Crystal record: TiSnS2Se2 (Imm2)

This crystal was built from ZrSnS2Se2 (Imm2; itself made from SnS2 by substitution) by replacing Zr by Ti.

Our DFT code relaxed the cell in r2SCAN, with our DFT code's soft PAW datasets, plane waves to 500 eV, Gaussian smearing of 0.1 eV. A copy was also relaxed with PBEsol (our DFT code) and the machine-learned potential PET-OMAD-S.

Computing times, on virtual CPUs of a shared AMD EPYC server
Method | k-points | One run
r2SCAN (our DFT code) | 6×6×6 | 2.7 min on 1 CPU
PBEsol (our DFT code) | 6×6×6 | 82 s on 1 CPU
MS0 (VASP) | 6×6×6 | not given
PET-OMAD-S | n/a | under 1 s on 1 CPU
PBEsol+DMFT (w2dynamics) | 6×6×6 | not given
One run is the wall time to compute the 12-atom cell from scratch, at fixed geometry with those k-points, plus any analysis of its bands, orbitals and charges, which differs between methods. DMFT's k-points and times are for primitive cells, which can have fewer atoms, and one run covers its bands and all the iterations of its loop.

The formation energy's elemental references include the S8 molecule. The density of states is a broadened average over interpolated bands, and can be 20% or more from the value at the Fermi level itself.

{"space_group": "Imm2 (No. 44)", "abc_angstrom": [7.162, 7.535, 10.579], "angles": [90, 90, 90], "sites": [["S", "4d", 0, 0.2239, 0.6241], ["S", "4c", 0.2572, 0, 0.8677], ["Se", "4c", 0.2657, 0, 0.3866], ["Se", "4d", 0, 0.2602, 0.1156], ["Ti", "4c", 0.2366, 0, 0.6393], ["Sn", "4d", 0, 0.2461, 0.3668]]}

Property | r2SCAN | PBEsol | PET-OMAD-S
Formation energy (eV/atom) | −0.880 | −0.764 | −0.766
Volume per atom (Å³) | 23.79 | 22.88 | 22.62
Bulk modulus (GPa) | n/a | 36 | 37
Density of states within 0.4 eV of E_F (states/eV per atom) | 0.17 | 0.29 | n/a
Shear modulus (GPa) | n/a | 20 | 20
Debye temperature from elasticity (K) | n/a | 238 | 238
Highest phonon at Γ (cm⁻¹) | n/a | 343 | 331

It has no band gap in r2SCAN. Dynamical mean-field theory (PBEsol+DMFT in w2dynamics; U = 3.7 eV and J = 0.57 eV on Ti d; a static U of 3 eV on S p and 3 eV on Se p) describes the paramagnet at 600 K. Such results depend on U and J, and some true Mott insulators stay metals. The paramagnet is a semimetal, or has a gap too narrow to survive at this temperature. It has no large unscreened d moment.

At 0 K, PBEsol finds no imaginary vibration at the zone centre.